Monoclinic ZnCdHg2SeS2Te from first principles

This crystal was modelled from Cd2Hg2Se3Te (Pm; itself made from CdSe by substitution) by replacing 66.7% of the Se by S in an ordered pattern, then replacing 50% of the Cd by Zn in an ordered pattern.

r2SCAN: meta-GGA DFT (our DFT code), gave the structure
HSE06: hybrid DFT (VASP), at the r2SCAN geometry
PBEsol: plane-wave DFT (our DFT code), relaxed for itself

Computing times, on virtual CPUs of a shared Intel Xeon server
Method | k-points | One run
r2SCAN (our DFT code) | 3×6×3 | 2.4 min on 1 CPU
PBEsol (our DFT code) | 3×6×3 | 64 s on 1 CPU
r2SCAN+rVV10 (VASP) | 3×6×3 | not given
HSE06 (VASP) | 2×3×2 | not given
TPSSh (VASP) | 2×3×2 | not given
One run is the wall time to compute the 8-atom cell from scratch, at fixed geometry with those k-points, plus any analysis of its bands, orbitals and charges, which differs between methods.

Spin-orbit coupling is left out of the properties listed below, though the crystal holds Hg and Te. The formation energy's elemental references include the S8 molecule.

The crystal is monoclinic (Pm). Its primitive cell in extended XYZ format, in Å:
8
Lattice="0 -0.0005 7.0346 4.2191 0 0 0 7.3165 0.0132" pbc="T T T"
Se 2.11 1.14 0.853
S 0 4.961 0.784
S 0 2.472 4.389
Zn 2.11 6.056 0.224
Cd 0 2.493 6.942
Te 2.11 6.053 4.613
Hg 2.11 1.29 3.537
Hg 0 4.799 3.307

Property | Method and value
Band gap (eV) | r2SCAN gives 0.04, HSE06 gives 0.54, PBEsol gives 0.00
Formation energy (eV/atom) | r2SCAN gives −0.464, PBEsol gives −0.359
Volume per atom (Å³) | r2SCAN gives 27.14, PBEsol gives 26.49
Bulk modulus (GPa) | PBEsol gives 54
Shear modulus (GPa) | PBEsol gives 16
Debye temperature from elasticity (K) | PBEsol gives 174

The r2SCAN gap is so narrow that the bands may be crossed or inverted. The force field Stillinger-Weber disagrees on the Debye temperature from elasticity, giving 218 K.

At 0 K, r2SCAN finds no imaginary vibration at the zone centre, though local-orbital PBEsol in the program CP2K finds it unstable, with imaginary vibration at the zone centre (down to 129i cm⁻¹).